Crystal record: Co3VAlO6 (Cm)

The starting structure is that of Zn3InGaO6 (R3m), with Ga replaced by V, In replaced by Al, and Zn replaced by Co.

Method
VASP relaxed the atoms and the lattice in PBE+U, with PBE PAW potentials (O, Al, V_pv, Co), a 520 eV cutoff, Gaussian smearing of 0.05 eV, U = 3.25 eV on V d, U = 3.32 eV on Co d and 7×4×2 k-points along the computed cell's own vectors. r2SCAN was run once at that geometry, with no U, from the same starting spins. The spins are collinear and spin–orbit coupling is left out, so no moment has an orbital part. An atom's moment is the part within a sphere round it, so the atoms' moments needn't add up to the cell's. In a test, such moments on V to Ni lay typically 0.2 to 0.4 μB from measured ordered moments. In a test, a search of spin orders like the one below ended with antiparallel spins for three in four known antiferromagnets, and with parallel ones for seven in eight ferromagnets.

Computing times, on virtual CPUs of a shared server
Method | k-points | Work | Runs | Total CPU time
PBE+U (VASP) | 7×4×2 | 1 cell of 22 atoms, relaxed | 12 | 23 h
r2SCAN (VASP) | 7×4×2 | 1 cell of 22 atoms, fixed geometry | 1 | 2.8 h
A total includes any relaxation, mostly from another method's geometry, and further runs for band edges, spin states, other properties or references, whose cells and meshes can differ.

The PBE+U formation energy is against the pure elements, each relaxed by the same method but with no U on V or Co. It includes the fitted corrections of Wang et al. (2021) that the Materials Project uses: −0.687 eV for each O, −1.700 eV for each V and −1.638 eV for each Co. In a test on known compounds, such values lay typically 0.05 eV per atom from measured enthalpies, and over 0.18 in one case of ten. It doesn't show whether the crystal is stable against other compounds.

Structure
The crystal is monoclinic (Cm). Its 22-atom cell in JSON:
{"lattice_angstrom": [[3.2949, 0.0, 0.0], [0.0, -5.4664, -0.0192], [0.0, 1.7739, -13.9738]], "species": ["O", "O", "O", "O", "O", "O", "O", "O", "O", "O", "O", "O", "Al", "Al", "V", "V", "Co", "Co", "Co", "Co", "Co", "Co"], "fractional": [[0.5, 0.4045, 0.7478], [0.0, 0.0993, 0.26], [0.0, 0.1872, 0.557], [0.5, 0.2977, 0.4133], [0.5, 0.1953, 0.0678], [0.0, 0.3075, 0.9389], [0.0, 0.9045, 0.7478], [0.5, 0.5993, 0.26], [0.5, 0.6872, 0.557], [0.0, 0.7977, 0.4133], [0.0, 0.6953, 0.0678], [0.5, 0.8075, 0.9389], [0.0, 0.9985, 0.0014], [0.5, 0.4985, 0.0014], [0.0, 0.1432, 0.4063], [0.5, 0.6432, 0.4063], [0.0, 0.2579, 0.7942], [0.5, 0.2449, 0.2093], [0.5, 0.364, 0.6041], [0.5, 0.7579, 0.7942], [0.0, 0.7449, 0.2093], [0.0, 0.864, 0.6041]]}

Spin moments in μB, in the same order of atoms:
PBE+U: 0.00 −0.04 −0.04 −0.05 −0.04 0.03 0.00 0.04 0.04 0.05 0.04 −0.03 0.00 0.00 1.78 −1.78 2.63 −2.65 −2.63 −2.63 2.65 2.63
r2SCAN: 0.00 −0.05 −0.05 −0.08 −0.05 0.05 0.00 0.05 0.05 0.08 0.05 −0.05 0.00 0.00 1.54 −1.54 2.55 −2.56 −2.54 −2.55 2.56 2.54

Results
Net spin moment of the 22-atom cell: PBE+U gives 0.00 μB, r2SCAN gives 0.00 μB
Formation energy: PBE+U gives −1.909 eV/atom
Volume: PBE+U gives 11.45 Å³ per atom

In PBE+U the state given has antiparallel spins that cancel, and a gap at the computed k-points. Its spins started with sizes of 3 μB on V and 4 μB on Co. The cell was doubled to hold this order. The crystal was first relaxed from a start with parallel spins, and two other patterns of signs were then tried at that geometry. The lower lay 46 meV per atom of Co or V below the first state, so it was relaxed in its turn and is the one given. The first had parallel spins, with a net moment of 22.00 μB for this cell. An order that wasn't tried may lie lower. The relaxation kept the symmetry of the atoms and their starting spins. Any distortions of under 0.02 Å were then averaged out. The crystal started in the space group R3m and ended in Cm. That change may belong to this one state at 0 K, and need not be seen in a sample.